Computed properties of Cr3Pt (P63/mmc)

The starting structure is that of Mn3Ir (P6_3/mmc), with Ir replaced by Pt and Mn replaced by Cr.

r2SCAN: meta-GGA DFT (VASP), gave the structure
PBEsol: plane-wave DFT (Quantum ESPRESSO), relaxed for itself
SevenNet-l3i5: machine-learned potential, relaxed for itself
revTPSS: meta-GGA DFT (VASP), relaxed for itself

Computing times, on virtual CPUs of a shared AMD EPYC server
Method | k-points | One run
r2SCAN (VASP) | 8×8×9 | not given
r2SCAN (GPAW) | 8×8×9 | 23 min on 8 CPUs
PBEsol (Quantum ESPRESSO) | 8×8×9 | not given
revTPSS (VASP) | 8×8×9 | not given
SevenNet-l3i5 | n/a | under 1 s on 1 CPU
One run is the wall time to compute the 8-atom cell from scratch, at fixed geometry with those k-points, plus any analysis of its bands, orbitals and charges, which differs between methods.

A machine-learned potential finds that this structure, once disturbed, distorts and gains at least 15 meV per atom. The properties listed below are for a state with no moment on Cr. The density of states is a broadened average over interpolated bands, and can be 20% or more from the value at the Fermi level itself.

Property | Method and value
Formation energy (eV/atom) | r2SCAN gives 0.227, PBEsol gives −0.008, SevenNet-l3i5 gives −0.076, revTPSS gives 0.046
Volume per atom (Å³) | r2SCAN gives 12.54, PBEsol gives 12.30, SevenNet-l3i5 gives 12.84, revTPSS gives 12.30
Density of states at E_F (states/eV per atom) | r2SCAN gives 1.00, PBEsol gives 1.23, revTPSS gives 1.18

It has no band gap in r2SCAN, and the states at the Fermi level are mainly Cr d.

At 0 K, SevenNet-l3i5 finds it unstable, with imaginary vibration at the zone centre (down to 38i cm⁻¹). In r2SCAN another structure, of space group Pm-3n, lies 4 meV/atom lower.

{"space_group": "P63/mmc (No. 194)", "abc_angstrom": [5.371, 5.371, 4.017], "angles": [90, 90, 120], "sites": [["Cr", "6h", 0.297, 0.1485, 0.25], ["Pt", "2c", 0.3333, 0.6667, 0.25]]}